Relaxed structures: HfTiN2

One point defect at a time was put into HfTiN2: Hf-on-Ti antisite; Hf vacancy; N interstitial. The perfect cell has 32 atoms. Its lattice was held, and the atoms relaxed.

A neutral Hf-on-Ti antisite in HfTiN2 (P4/mmm), 32-atom cell, relaxed in PBEsol (Quantum ESPRESSO):
{"group": "I4/mmm", "cell": {"a": 8.757, "c": 8.737}, "sites": [["Hf", "2a", 0, 0, 0], ["Hf", "16n", 0, 0.2518, 0.2519], ["N", "4d", 0, 0.5, 0.25], ["N", "4e", 0, 0, 0.2523], ["N", "8f", 0.25, 0.25, 0.25], ["N", "8i", 0, 0.2526, 0], ["N", "8j", 0, 0.2497, 0.5], ["Ti", "2b", 0, 0, 0.5], ["Ti", "4c", 0, 0.5, 0], ["Ti", "8h", 0.2456, 0.2456, 0.5]]}

A neutral Hf vacancy in HfTiN2 (P4/mmm), 32-atom cell, relaxed in PBEsol (Quantum ESPRESSO):
{"group": "I4/mmm", "cell": {"a": 8.757, "c": 8.737}, "sites": [["Hf", "2b", 0, 0, 0.5], ["Hf", "4c", 0, 0.5, 0], ["Hf", "8h", 0.2441, 0.2441, 0], ["N", "4d", 0, 0.5, 0.25], ["N", "4e", 0, 0, 0.2489], ["N", "8f", 0.25, 0.25, 0.25], ["N", "8i", 0, 0.2532, 0], ["N", "8j", 0, 0.2503, 0.5], ["Ti", "16n", 0, 0.2393, 0.2446]]}

A neutral N interstitial in HfTiN2 (P4/mmm), 32-atom cell, relaxed in PBEsol (Quantum ESPRESSO):
{"group": "Fmmm", "cell": {"a": 8.737, "b": 12.384, "c": 12.384}, "sites": [["Hf", "8d", 0.25, 0, 0.25], ["Hf", "8e", 0.25, 0.25, 0], ["Hf", "8f", 0.25, 0.25, 0.25], ["Hf", "8g", 0.2412, 0, 0.5], ["N", "4a", 0, 0, 0], ["N", "8c", 0, 0.25, 0.25], ["N", "8h", 0, 0.2481, 0.5], ["N", "8i", 0, 0, 0.2427], ["N", "8i", 0, 0, 0.444], ["N", "32p", 0.2488, 0.125, 0.1253], ["Ti", "16m", 0, 0.1265, 0.1226], ["Ti", "16m", 0, 0.1385, 0.3665]]}
